Relaxed structures: NbCoNiSi2

In NbCoNiSi2, every Ni atom was replaced by Ru, Pd, Ir or Pt. Each began in the structure of NbCoNiSi2, and the atoms and the lattice relaxed within its symmetry.

NbCoNiSi2 (I-4m2), spin-polarized, relaxed in r2SCAN (our DFT code):
{"group": "I-4m2", "cell": {"a": 3.602, "c": 9.816}, "sites": [["Co", "2d", 0, 0.5, 0.75], ["Nb", "2a", 0, 0, 0], ["Ni", "2c", 0, 0.5, 0.25], ["Si", "4e", 0, 0, 0.3823]]}

NbCoNiSi2 (I-4m2), spin-polarized, relaxed in TM (VASP):
{"group": "I-4m2", "cell": {"a": 3.567, "c": 9.895}, "sites": [["Co", "2d", 0, 0.5, 0.75], ["Nb", "2a", 0, 0, 0], ["Ni", "2c", 0, 0.5, 0.25], ["Si", "4e", 0, 0, 0.3841]]}

NbCoNiSi2 (I-4m2), spin-polarized, relaxed in HSE12 (our DFT code) (doubtful):
{"group": "I-4m2", "cell": {"a": 3.637, "c": 9.724}, "sites": [["Co", "2d", 0, 0.5, 0.75], ["Nb", "2a", 0, 0, 0], ["Ni", "2c", 0, 0.5, 0.25], ["Si", "4e", 0, 0, 0.3824]]}

NbCoNiSi2 (I-4m2), spin-polarized, relaxed in HSE06 (our DFT code) (doubtful):
{"group": "I-4m2", "cell": {"a": 3.637, "c": 9.738}, "sites": [["Co", "2d", 0, 0.5, 0.75], ["Nb", "2a", 0, 0, 0], ["Ni", "2c", 0, 0.5, 0.25], ["Si", "4e", 0, 0, 0.3822]]}

NbCoRuSi2 (I-4m2), relaxed in PBEsol (our DFT code):
{"group": "I-4m2", "cell": {"a": 3.758, "c": 9.662}, "sites": [["Co", "2d", 0, 0.5, 0.75], ["Nb", "2a", 0, 0, 0], ["Ru", "2c", 0, 0.5, 0.25], ["Si", "4e", 0, 0, 0.3813]]}

NbCoRuSi2 (I-4m2), relaxed in TM (VASP):
{"group": "I-4m2", "cell": {"a": 3.76, "c": 9.679}, "sites": [["Co", "2d", 0, 0.5, 0.75], ["Nb", "2a", 0, 0, 0], ["Ru", "2c", 0, 0.5, 0.25], ["Si", "4e", 0, 0, 0.382]]}

NbCoRuSi2 (I-4m2), relaxed in HSE12 (our DFT code):
{"group": "I-4m2", "cell": {"a": 3.758, "c": 9.578}, "sites": [["Co", "2d", 0, 0.5, 0.75], ["Nb", "2a", 0, 0, 0], ["Ru", "2c", 0, 0.5, 0.25], ["Si", "4e", 0, 0, 0.3792]]}

NbCoRuSi2 (I-4m2), relaxed in HSE06 (our DFT code):
{"group": "I-4m2", "cell": {"a": 3.764, "c": 9.602}, "sites": [["Co", "2d", 0, 0.5, 0.75], ["Nb", "2a", 0, 0, 0], ["Ru", "2c", 0, 0.5, 0.25], ["Si", "4e", 0, 0, 0.3796]]}

NbCoPdSi2 (I-4m2), spin-polarized, relaxed in PBEsol (our DFT code):
{"group": "I-4m2", "cell": {"a": 3.659, "c": 10.207}, "sites": [["Co", "2d", 0, 0.5, 0.75], ["Nb", "2a", 0, 0, 0], ["Pd", "2c", 0, 0.5, 0.25], ["Si", "4e", 0, 0, 0.388]]}

NbCoPdSi2 (I-4m2), spin-polarized, relaxed in TM (VASP):
{"group": "I-4m2", "cell": {"a": 3.666, "c": 10.208}, "sites": [["Co", "2d", 0, 0.5, 0.75], ["Nb", "2a", 0, 0, 0], ["Pd", "2c", 0, 0.5, 0.25], ["Si", "4e", 0, 0, 0.3885]]}

NbCoPdSi2 (I-4m2), spin-polarized, relaxed in HSE12 (our DFT code) (doubtful):
{"group": "I-4m2", "cell": {"a": 3.725, "c": 10.183}, "sites": [["Co", "2d", 0, 0.5, 0.75], ["Nb", "2a", 0, 0, 0], ["Pd", "2c", 0, 0.5, 0.25], ["Si", "4e", 0, 0, 0.3887]]}

NbCoPdSi2 (I-4m2), spin-polarized, relaxed in HSE06 (our DFT code) (doubtful):
{"group": "I-4m2", "cell": {"a": 3.733, "c": 10.15}, "sites": [["Co", "2d", 0, 0.5, 0.75], ["Nb", "2a", 0, 0, 0], ["Pd", "2c", 0, 0.5, 0.25], ["Si", "4e", 0, 0, 0.388]]}

NbCoIrSi2 (I-4m2), relaxed in PBEsol (our DFT code):
{"group": "I-4m2", "cell": {"a": 3.724, "c": 9.886}, "sites": [["Co", "2d", 0, 0.5, 0.75], ["Ir", "2c", 0, 0.5, 0.25], ["Nb", "2a", 0, 0, 0], ["Si", "4e", 0, 0, 0.3848]]}

NbCoIrSi2 (I-4m2), relaxed in TM (VASP):
{"group": "I-4m2", "cell": {"a": 3.722, "c": 9.906}, "sites": [["Co", "2d", 0, 0.5, 0.75], ["Ir", "2c", 0, 0.5, 0.25], ["Nb", "2a", 0, 0, 0], ["Si", "4e", 0, 0, 0.3855]]}

NbCoIrSi2 (I-4m2), relaxed in HSE12 (our DFT code):
{"group": "I-4m2", "cell": {"a": 3.719, "c": 9.848}, "sites": [["Co", "2d", 0, 0.5, 0.75], ["Ir", "2c", 0, 0.5, 0.25], ["Nb", "2a", 0, 0, 0], ["Si", "4e", 0, 0, 0.3836]]}

NbCoIrSi2 (I-4m2), relaxed in HSE06 (our DFT code):
{"group": "I-4m2", "cell": {"a": 3.724, "c": 9.873}, "sites": [["Co", "2d", 0, 0.5, 0.75], ["Ir", "2c", 0, 0.5, 0.25], ["Nb", "2a", 0, 0, 0], ["Si", "4e", 0, 0, 0.3838]]}

NbCoPtSi2 (I-4m2), relaxed in TM (VASP):
{"group": "I-4m2", "cell": {"a": 3.675, "c": 10.231}, "sites": [["Co", "2d", 0, 0.5, 0.75], ["Nb", "2a", 0, 0, 0], ["Pt", "2c", 0, 0.5, 0.25], ["Si", "4e", 0, 0, 0.3893]]}

NbCoPtSi2 (I-4m2), relaxed in HSE12 (our DFT code):
{"group": "I-4m2", "cell": {"a": 3.684, "c": 10.135}, "sites": [["Co", "2d", 0, 0.5, 0.75], ["Nb", "2a", 0, 0, 0], ["Pt", "2c", 0, 0.5, 0.25], ["Si", "4e", 0, 0, 0.3878]]}

NbCoPtSi2 (I-4m2), relaxed in HSE06 (our DFT code):
{"group": "I-4m2", "cell": {"a": 3.678, "c": 10.198}, "sites": [["Co", "2d", 0, 0.5, 0.75], ["Nb", "2a", 0, 0, 0], ["Pt", "2c", 0, 0.5, 0.25], ["Si", "4e", 0, 0, 0.3882]]}

NbCoRuSi2 (I-4m2), held on the lattice of NbCoNiSi2, relaxed in r2SCAN (our DFT code):
{"group": "I-4m2", "cell": {"a": 3.602, "c": 9.818}, "sites": [["Co", "2d", 0, 0.5, 0.75], ["Nb", "2a", 0, 0, 0], ["Ru", "2c", 0, 0.5, 0.25], ["Si", "4e", 0, 0, 0.3853]]}

NbCoRuSi2 (I-4m2), held on the lattice of NbCoNiSi2, relaxed in PBEsol (our DFT code):
{"group": "I-4m2", "cell": {"a": 3.558, "c": 9.92}, "sites": [["Co", "2d", 0, 0.5, 0.75], ["Nb", "2a", 0, 0, 0], ["Ru", "2c", 0, 0.5, 0.25], ["Si", "4e", 0, 0, 0.387]]}

NbCoRuSi2 (I-4m2), held on the lattice of NbCoNiSi2, relaxed in TM (VASP):
{"group": "I-4m2", "cell": {"a": 3.567, "c": 9.896}, "sites": [["Co", "2d", 0, 0.5, 0.75], ["Nb", "2a", 0, 0, 0], ["Ru", "2c", 0, 0.5, 0.25], ["Si", "4e", 0, 0, 0.3873]]}

NbCoRuSi2 (I-4m2), held on the lattice of NbCoNiSi2, relaxed in HSE12 (our DFT code):
{"group": "I-4m2", "cell": {"a": 3.637, "c": 9.725}, "sites": [["Co", "2d", 0, 0.5, 0.75], ["Nb", "2a", 0, 0, 0], ["Ru", "2c", 0, 0.5, 0.25], ["Si", "4e", 0, 0, 0.3822]]}

NbCoRuSi2 (I-4m2), held on the lattice of NbCoNiSi2, relaxed in HSE06 (our DFT code):
{"group": "I-4m2", "cell": {"a": 3.637, "c": 9.738}, "sites": [["Co", "2d", 0, 0.5, 0.75], ["Nb", "2a", 0, 0, 0], ["Ru", "2c", 0, 0.5, 0.25], ["Si", "4e", 0, 0, 0.3826]]}
